Computed properties of ScAuZnIn (F-43m)

The starting structure is a calculated one from the Alexandria database (agm001366545).

r2SCAN: meta-GGA DFT (our DFT code), gave the structure
PBEsol: plane-wave DFT (our DFT code), relaxed for itself

Computing times, on virtual CPUs of a shared AMD EPYC server
Method | k-points | One run
r2SCAN (our DFT code) | 10×10×10 | 40 s on 1 CPU
PBEsol (our DFT code) | 10×10×10 | 27 s on 1 CPU
r2SCAN+rVV10 (VASP) | 10×10×10 | not given
SCAN+rVV10 (VASP) | 10×10×10 | not given
HSE06 (our DFT code) | 8×8×8 | 46 s on 4 CPUs
One run is the wall time to compute the 4-atom cell from scratch, at fixed geometry with those k-points, plus any analysis of its bands, orbitals and charges, which differs between methods.

The plasma energy is the unscreened one, from the bands' slopes on the Fermi surface, which was sampled on a fine grid of its own, and not on the k-mesh. It is not the plasmon's energy, which is shifted by transitions between bands. Among metals that have been measured, Drude fits to optical data mostly come within 10% of such values for simple and noble metals. They are up to about 40% lower for transition metals and their compounds, and lower still for strongly correlated ones. Spin-orbit coupling can matter with Au: in tests on metals with 5d elements, it lowered the plasma energy by 5% typically and 17% at most. The resistivity is only the part that phonons cause in a perfect, ordered crystal, by the Boltzmann equation with harmonic phonons and no thermal expansion. ABINIT's is scaled to our DFT code's PBEsol plasma energy. In tests, half of 74 compounds measured 1.1 to 2 times r2SCAN's value, or 1.2 to 2.1 times PBEsol's, in part from their defects. A quarter measured more, carbides often several times as much, and a few about a third less than was computed. Spin-orbit coupling is left out, and can matter with Au: in tests with Ta, W, Re, Ir and Pt, leaving it out put the resistivity 4 to 36% low.

The crystal is cubic (F-43m). Its primitive cell in POSCAR format:
ScAuZnIn
1.0
0 3.3331 3.3331
3.3331 0 3.3331
3.3331 3.3331 0
Sc Zn In Au
1 1 1 1
Direct
0 0 0
0.25 0.25 0.25
0.5 0.5 0.5
0.75 0.75 0.75

Method | Formation energy (eV/atom) | Volume per atom (Å³) | Resistivity from phonons at 300 K (mean over directions), in μΩ cm | Drude plasma energy (mean over directions), in eV
r2SCAN | −0.507 | 18.51 | 17.6 | 5.61
PBEsol | −0.491 | 18.12 | 16.7 | 5.50

It has no band gap in r2SCAN. It has none in HSE06 either. In ABINIT, PBEsol gives a resistivity from phonons at 300 K (mean over directions) of 21.2 μΩ cm (while in our DFT code it gives 16.7 μΩ cm).

At 0 K, r2SCAN finds no imaginary vibration in a supercell of 256 atoms, though the machine-learned potential PET-OMAD-S finds a vibration that is very soft or unstable.